Monoclinic Mg3Nb2Se8 from first principles

Mg3Nb2Se8 was modelled from Mg3Nb2O8 (C2/m) by replacing O by Se.

Method
VASP relaxed the cell in HSE06, with PBE PAW potentials (Mg, Se, Nb_sv), a 520 eV cutoff, Gaussian smearing of 0.02 eV, 25% exact exchange screened at 0.2 1/Å, and energies, forces and stresses corrected to twice the k-points along each axis by r2SCAN's change. A copy was also relaxed with r2SCAN (VASP) and the machine-learned potential SevenNet-l3i5.

Computing times, on virtual CPUs of a shared Intel Xeon server
Method | k-points | One run
HSE06 (VASP) | 3×3×3 | 15 min on 16 CPUs
r2SCAN (VASP) | 4×4×4 | 7.1 min on 2 CPUs
TPSS (VASP) | 4×4×4 | 16 min on 2 CPUs
r2SCAN-L (VASP) | 4×4×4 | 7.7 min on 2 CPUs
SCAN0 (VASP) | 2×2×3 | 4.7 min on 8 CPUs
SevenNet-l3i5 | n/a | under 1 s on 1 CPU
One run is the wall time to compute the 13-atom cell from scratch, at fixed geometry with those k-points, plus any analysis of its bands, orbitals and charges, which differs between methods. Semilocal runs correct the energies, forces and stresses of HSE06 (VASP) for a coarse k-mesh, and a single run's time leaves them out.

The HSE06 k-mesh is coarse, which can put its gap about 0.05 eV off.

Structure
data_Mg3Nb2Se8
_symmetry_space_group_name_H-M 'C2/m'
_symmetry_Int_Tables_number 12
_cell_length_a 13.251
_cell_length_b 7.898
_cell_length_c 6.74
_cell_angle_alpha 90
_cell_angle_beta 109.84
_cell_angle_gamma 90
loop_
_atom_site_label
_atom_site_fract_x
_atom_site_fract_y
_atom_site_fract_z
Se1 0.1141 0 0.7375
Se2 0.3732 0 0.2466
Se3 0.1274 0.2516 0.2526
Mg1 0 0 0
Mg2 0 0.2582 0.5
Nb1 0.6853 0 0.1265

Mg has 6 Se at 2.69 to 2.78 Å; Nb has 4 Se at 2.37 to 2.50 Å.

Stability
At 0 K, SevenNet-l3i5 finds no imaginary vibration in a supercell of 26 atoms.

Properties
Property | Method and value
Band gap (eV) | HSE06 gives 2.05, r2SCAN gives 1.52
Formation energy (eV/atom) | HSE06 gives −0.934, r2SCAN gives −0.997, SevenNet-l3i5 gives −0.802
Volume per atom (Å³) | HSE06 gives 25.52, r2SCAN gives 25.61, SevenNet-l3i5 gives 26.21
Bulk modulus (GPa) | SevenNet-l3i5 gives 42

In HSE06 the gap is indirect; the valence edge is mainly Se p. SCAN0 typically makes a semiconductor's gap 0.7 eV too wide. The hybrid SCAN0 in the program VASP disagrees on the band gap, giving 2.96 eV.